Crystal record: W2MoC3 (Amm2)

The starting structure is that of WC (P-6m2), with 1/3 of the W replaced by Mo in one ordered arrangement.

Method
We optimised the atoms and lattice with plane-wave r2SCAN in VASP, keeping the symmetry. For comparison we relaxed it with the machine-learned potential PET-OMat-S.

Computing times, on virtual CPUs of a shared server
Method | k-points | One run
r2SCAN (VASP) | 12×12×12 | not given
r2SCAN (GPAW) | 12×12×12 | 7.6 min on 8 CPUs
LAK (VASP) | 12×12×12 | not given
PET-OMat-S | n/a | under 1 s on 1 CPU
One run is the wall time to compute the 6-atom cell from scratch, at fixed geometry with those k-points, plus any analysis of its bands, orbitals and charges, which differs between methods.

The density of states is a broadened average over interpolated bands, and can be 20% or more from the value at the Fermi level itself. The formation energy's elemental references include diamond-cubic C.

Properties
Method | Formation energy (eV/atom) | Volume per atom (Å³) | Bulk modulus (GPa) | Density of states at E_F (states/eV per atom)
r2SCAN | −0.214 | 10.44 | n/a | 0.16
PET-OMat-S | −0.189 | 10.52 | 366 | n/a

It has no band gap in r2SCAN, and the states at the Fermi level are mainly W d and Mo d.

Stability
At 0 K, PET-OMat-S finds no imaginary vibration in a supercell of 24 atoms.

Structure
data_W2MoC3
_symmetry_space_group_name_H-M 'Amm2'
_symmetry_Int_Tables_number 38
_cell_length_a 2.834
_cell_length_b 2.918
_cell_length_c 15.143
_cell_angle_alpha 90
_cell_angle_beta 90
_cell_angle_gamma 90
loop_
_atom_site_label
_atom_site_fract_x
_atom_site_fract_y
_atom_site_fract_z
C1 0.5 0 0.4444
C2 0.5 0 0.7782
C3 0.5 0 0.1108
Mo1 0 0 0.6664
W1 0 0 0.0003
W2 0 0 0.3331